SnGe2S6 (Fdd2)

SnGe2S6 was built from GeS2 (Fdd2) by replacing 33.3% of the Ge by Si in an ordered pattern, then replacing Si by Sn.

How was it computed?
Our DFT code relaxed the cell in PBEsol, with our DFT code's soft PAW datasets, plane waves to 420 eV, Gaussian smearing of 0.02 eV. That geometry also served for G0W0@PBEsol (VASP).

Computing times, on virtual CPUs of a shared Intel Xeon server
Method | k-points | One run
PBEsol (our DFT code) | 4×4×4 | 2.7 min on 2 CPUs
HSE06 (VASP) | 2×2×2 | not given
RS-DDH (our DFT code) | 2×2×2 | 3.2 min on 2 CPUs
G0W0@PBEsol (VASP) | 2×2×2 | not given
One run is the wall time to compute the 18-atom cell from scratch, at fixed geometry with those k-points, plus any analysis of its bands, orbitals and charges, which differs between methods. One run of RS-DDH (our DFT code) leaves out the run for its permittivity.

The G0W0@PBEsol gap is rough, as its basis and k-mesh aren't fully converged. The formation energy's elemental references include the S8 molecule.

Where are the atoms?
The crystal is orthorhombic (Fdd2). Its primitive cell in POSCAR format:
SnGe2S6
1.0
5.4627 0 4.0164
5.4627 0 -4.0164
0 11.7915 4.0164
S Sn Ge
12 2 4
Direct
0.1372 0.9374 0.152
0.2146 0.7108 0.848
0.3126 0.1128 0.652
0.5392 0.0354 0.348
0.693 0.4548 0.2387
0.7839 0.0683 0.7613
0.7952 0.557 0.7387
0.1817 0.4661 0.2613
0.9146 0.2165 0.4522
0.2358 0.6332 0.5478
0.0335 0.3354 0.9522
0.6168 0.0142 0.0478
0.9772 0.0228 0
0.2272 0.2728 0.5
0.9947 0.2658 0.7773
0.5115 0.228 0.2227
0.9842 0.2553 0.2773
0.022 0.7385 0.7227

What does the calculation predict?
Band gap (eV): PBEsol gives 2.24, G0W0@PBEsol gives 3.73
Formation energy (eV/atom): PBEsol gives −0.349
Volume per atom (Å³): PBEsol gives 28.75
Mean static permittivity: PBEsol gives 8.0

In PBEsol the gap is direct; the valence edge is mainly S p; the conduction edge is mainly S p and Sn s. PBEsol in the program GPAW has no result, as it relaxes the crystal to another structure. Local-orbital PBEsol in the program SIESTA has no result, as it relaxes the crystal to another structure.

What is known of its stability?
At 0 K, PBEsol finds no imaginary vibration at the zone centre.